Computed properties of TaMoCo3Al3 (Pmm2)

TaMoCo3Al3 was modelled from NbMoCo3Al3 (Pmm2; itself made from NbMoAl6 by substitution) by replacing Nb by Ta.

The geometry is from r2SCAN (500 eV cutoff) under symmetry constraints. Values from the hybrid HSE06, PBEsol and the machine-learned potential SevenNet-0 follow a separate relaxation.

Computing times, on virtual CPUs of a shared AMD EPYC server
Method | k-points | One run
r2SCAN | 9×14×5 | 2.3 min on 2 CPUs
PBEsol | 9×14×5 | 2.4 min on 1 CPU
r2SCAN (second run) | 9×14×5 | 2.4 min on 1 CPU
HSE06 | 7×11×4 | 2.3 min on 8 CPUs
SevenNet-0 | n/a | under 1 s on 1 CPU
PBEsol+DMFT (w2dynamics) | 12×8×4 | not given
One run is the wall time to compute the 8-atom cell from scratch, at fixed geometry with those k-points, plus any analysis of its bands, orbitals and charges, which differs between methods. DMFT's k-points and times are for primitive cells, which can have fewer atoms, and one run covers its bands and all the iterations of its loop.

r2SCAN tends to overstate a metal's moments. HSE06 tends to make a metal's bands too wide and its moments too large, so a GGA is often nearer to measurement. The density of states is a broadened average over interpolated bands, and can be 20% or more from the value at the Fermi level itself. Bulk TaMoCo3Al3 was computed with parallel spins. At its relaxed geometry under PBEsol, the lower of two antiparallel starts ends within 15 meV per magnetic atom, so the true order is left open. That test may not hold for r2SCAN, which finds much larger moments.

The crystal is orthorhombic (Pmm2). Its primitive cell in extended XYZ format, in Å:
8
Lattice="4.3579 0 0 0 2.8988 0 0 0 8.6307" pbc="T T T"
Al 0 1.449 2.204
Al 2.179 0 6.743
Al 0 1.449 6.259
Co 2.179 1.449 0.154
Co 0 0 4.215
Co 2.179 0 2.116
Ta 2.179 1.449 4.269
Mo 0 0 8.563

At 0 K, SevenNet-0 finds it unstable, with imaginary vibration at the zone centre (down to 28i cm⁻¹).

Property | r2SCAN | HSE06 | PBEsol | SevenNet-0
Formation energy (eV/atom) | −0.178 | −0.257 | −0.167 | −0.308
Spin moment per atom (μB) | 0.56 | 0.67 | 0.20 | n/a
Volume per atom (Å³) | 13.63 | 13.95 | 13.23 | 13.73
Density of states at E_F (states/eV per atom) | 0.47 | 0.28 | 0.88 | n/a

It has no band gap in r2SCAN. It has none in HSE06 either. Dynamical mean-field theory (PBEsol+DMFT in w2dynamics; U = 7.3 eV and J = 0.88 eV on Co d; U = 3.2 eV and J = 0.53 eV on Mo d) describes the paramagnet at 600 K. Such results depend on U and J. The paramagnet is a metal whose quasiparticles are damped, so its mass enhancement is rough. It has a mass enhancement of 2.1 and unscreened d moments of up to 1.1 μB.